Relaxed structures: Al2PAs

Biaxial strain was applied to Al2PAs in the (0001) plane. Positive strain is tensile. Indices refer to the conventional cell of the ordered crystal (R3m). On the cubic axes of the simpler crystal in which P and As aren't told apart, (0001) is of the type {111}. The atoms and the rest of the lattice relaxed, so that the only stress is the imposed one.

Al2PAs (R3m), +2% biaxial strain in the (0001) plane, relaxed in PBEsol (VASP):
{"group": "R3m", "cell": {"a": 4.02, "c": 19.11}, "sites": [["Al", "3a", 0, 0, 0.5032], ["Al", "3a", 0, 0, 0.9982], ["As", "3a", 0, 0, 0.3745], ["P", "3a", 0, 0, 0.874]]}

Al2PAs (R3m), +2% biaxial strain in the (0001) plane, other dimensions held, relaxed in PBEsol (VASP):
{"group": "R3m", "cell": {"a": 4.02, "c": 19.315}, "sites": [["Al", "3a", 0, 0, 0.5029], ["Al", "3a", 0, 0, 0.9979], ["As", "3a", 0, 0, 0.3748], ["P", "3a", 0, 0, 0.8743]]}
